Relaxed structures: CrV2WN4

A uniaxial stress strained CrV2WN4 along [0001]. Positive strain is tensile. The atoms and the rest of the lattice relaxed, so that the only stress is the imposed one.

CrV2WN4 (P-6m2), relaxed in PBEsol (Quantum ESPRESSO):
{"group": "P-6m2", "cell": {"a": 2.752, "c": 10.616}, "sites": [["Cr", "1a", 0, 0, 0], ["N", "2i", "2/3", "1/3", 0.1204], ["N", "2i", "2/3", "1/3", 0.3672], ["V", "2g", 0, 0, 0.2409], ["W", "1b", 0, 0, 0.5]]}

CrV2WN4 (P-6m2), relaxed in SOGGA (VASP):
{"group": "P-6m2", "cell": {"a": 2.747, "c": 10.605}, "sites": [["Cr", "1a", 0, 0, 0], ["N", "2i", "2/3", "1/3", 0.1203], ["N", "2i", "2/3", "1/3", 0.3672], ["V", "2g", 0, 0, 0.2409], ["W", "1b", 0, 0, 0.5]]}

CrV2WN4 (P-6m2), relaxed in LDA (SIESTA):
{"group": "P-6m2", "cell": {"a": 2.74, "c": 10.578}, "sites": [["Cr", "1a", 0, 0, 0], ["N", "2i", "2/3", "1/3", 0.12], ["N", "2i", "2/3", "1/3", 0.3673], ["V", "2g", 0, 0, 0.2409], ["W", "1b", 0, 0, 0.5]]}

CrV2WN4 (P-6m2), -3% uniaxial strain along [0001], relaxed in r2SCAN (VASP):
{"group": "P-6m2", "cell": {"a": 2.794, "c": 10.353}, "sites": [["Cr", "1a", 0, 0, 0], ["N", "2i", "2/3", "1/3", 0.1206], ["N", "2i", "2/3", "1/3", 0.3678], ["V", "2g", 0, 0, 0.2401], ["W", "1b", 0, 0, 0.5]]}

CrV2WN4 (P-6m2), -3% uniaxial strain along [0001], relaxed in PBEsol (Quantum ESPRESSO):
{"group": "P-6m2", "cell": {"a": 2.771, "c": 10.298}, "sites": [["Cr", "1a", 0, 0, 0], ["N", "2i", "2/3", "1/3", 0.1202], ["N", "2i", "2/3", "1/3", 0.3667], ["V", "2g", 0, 0, 0.2406], ["W", "1b", 0, 0, 0.5]]}

CrV2WN4 (P-6m2), -3% uniaxial strain along [0001], relaxed in SOGGA (VASP):
{"group": "P-6m2", "cell": {"a": 2.765, "c": 10.287}, "sites": [["Cr", "1a", 0, 0, 0], ["N", "2i", "2/3", "1/3", 0.1201], ["N", "2i", "2/3", "1/3", 0.3667], ["V", "2g", 0, 0, 0.2406], ["W", "1b", 0, 0, 0.5]]}

CrV2WN4 (P-6m2), -1.5% uniaxial strain along [0001], relaxed in r2SCAN (VASP):
{"group": "P-6m2", "cell": {"a": 2.784, "c": 10.513}, "sites": [["Cr", "1a", 0, 0, 0], ["N", "2i", "2/3", "1/3", 0.1207], ["N", "2i", "2/3", "1/3", 0.3681], ["V", "2g", 0, 0, 0.2403], ["W", "1b", 0, 0, 0.5]]}

CrV2WN4 (P-6m2), -1.5% uniaxial strain along [0001], relaxed in PBEsol (Quantum ESPRESSO):
{"group": "P-6m2", "cell": {"a": 2.761, "c": 10.457}, "sites": [["Cr", "1a", 0, 0, 0], ["N", "2i", "2/3", "1/3", 0.1203], ["N", "2i", "2/3", "1/3", 0.367], ["V", "2g", 0, 0, 0.2408], ["W", "1b", 0, 0, 0.5]]}

CrV2WN4 (P-6m2), -1.5% uniaxial strain along [0001], relaxed in SOGGA (VASP):
{"group": "P-6m2", "cell": {"a": 2.755, "c": 10.446}, "sites": [["Cr", "1a", 0, 0, 0], ["N", "2i", "2/3", "1/3", 0.1202], ["N", "2i", "2/3", "1/3", 0.3669], ["V", "2g", 0, 0, 0.2408], ["W", "1b", 0, 0, 0.5]]}

CrV2WN4 (P-6m2), +1.5% uniaxial strain along [0001], relaxed in r2SCAN (VASP):
{"group": "P-6m2", "cell": {"a": 2.767, "c": 10.833}, "sites": [["Cr", "1a", 0, 0, 0], ["N", "2i", "2/3", "1/3", 0.121], ["N", "2i", "2/3", "1/3", 0.3687], ["V", "2g", 0, 0, 0.2406], ["W", "1b", 0, 0, 0.5]]}

CrV2WN4 (P-6m2), +1.5% uniaxial strain along [0001], relaxed in PBEsol (Quantum ESPRESSO):
{"group": "P-6m2", "cell": {"a": 2.744, "c": 10.775}, "sites": [["Cr", "1a", 0, 0, 0], ["N", "2i", "2/3", "1/3", 0.1205], ["N", "2i", "2/3", "1/3", 0.3675], ["V", "2g", 0, 0, 0.2411], ["W", "1b", 0, 0, 0.5]]}

CrV2WN4 (P-6m2), +1.5% uniaxial strain along [0001], relaxed in SOGGA (VASP):
{"group": "P-6m2", "cell": {"a": 2.738, "c": 10.764}, "sites": [["Cr", "1a", 0, 0, 0], ["N", "2i", "2/3", "1/3", 0.1204], ["N", "2i", "2/3", "1/3", 0.3674], ["V", "2g", 0, 0, 0.241], ["W", "1b", 0, 0, 0.5]]}

CrV2WN4 (P-6m2), +3% uniaxial strain along [0001], relaxed in r2SCAN (VASP):
{"group": "P-6m2", "cell": {"a": 2.759, "c": 10.993}, "sites": [["Cr", "1a", 0, 0, 0], ["N", "2i", "2/3", "1/3", 0.1212], ["N", "2i", "2/3", "1/3", 0.3692], ["V", "2g", 0, 0, 0.2408], ["W", "1b", 0, 0, 0.5]]}

CrV2WN4 (P-6m2), +3% uniaxial strain along [0001], relaxed in PBEsol (Quantum ESPRESSO):
{"group": "P-6m2", "cell": {"a": 2.737, "c": 10.934}, "sites": [["Cr", "1a", 0, 0, 0], ["N", "2i", "2/3", "1/3", 0.1205], ["N", "2i", "2/3", "1/3", 0.3678], ["V", "2g", 0, 0, 0.2411], ["W", "1b", 0, 0, 0.5]]}

CrV2WN4 (P-6m2), +3% uniaxial strain along [0001], relaxed in SOGGA (VASP):
{"group": "P-6m2", "cell": {"a": 2.731, "c": 10.923}, "sites": [["Cr", "1a", 0, 0, 0], ["N", "2i", "2/3", "1/3", 0.1204], ["N", "2i", "2/3", "1/3", 0.3677], ["V", "2g", 0, 0, 0.2411], ["W", "1b", 0, 0, 0.5]]}

CrV2WN4 (P-6m2), +3% uniaxial strain along [0001], relaxed in LDA (SIESTA):
{"group": "P-6m2", "cell": {"a": 2.724, "c": 10.896}, "sites": [["Cr", "1a", 0, 0, 0], ["N", "2i", "2/3", "1/3", 0.12], ["N", "2i", "2/3", "1/3", 0.3678], ["V", "2g", 0, 0, 0.241], ["W", "1b", 0, 0, 0.5]]}

CrV2WN4 (P-6m2), +3% uniaxial strain along [0001], other dimensions held, relaxed in r2SCAN (VASP):
{"group": "P-6m2", "cell": {"a": 2.775, "c": 10.993}, "sites": [["Cr", "1a", 0, 0, 0], ["N", "2i", "2/3", "1/3", 0.1213], ["N", "2i", "2/3", "1/3", 0.3696], ["V", "2g", 0, 0, 0.2407], ["W", "1b", 0, 0, 0.5]]}

CrV2WN4 (P-6m2), +3% uniaxial strain along [0001], other dimensions held, relaxed in PBEsol (Quantum ESPRESSO):
{"group": "P-6m2", "cell": {"a": 2.752, "c": 10.934}, "sites": [["Cr", "1a", 0, 0, 0], ["N", "2i", "2/3", "1/3", 0.1207], ["N", "2i", "2/3", "1/3", 0.3682], ["V", "2g", 0, 0, 0.2411], ["W", "1b", 0, 0, 0.5]]}

CrV2WN4 (P-6m2), +3% uniaxial strain along [0001], other dimensions held, relaxed in SOGGA (VASP):
{"group": "P-6m2", "cell": {"a": 2.747, "c": 10.923}, "sites": [["Cr", "1a", 0, 0, 0], ["N", "2i", "2/3", "1/3", 0.1206], ["N", "2i", "2/3", "1/3", 0.3681], ["V", "2g", 0, 0, 0.2411], ["W", "1b", 0, 0, 0.5]]}
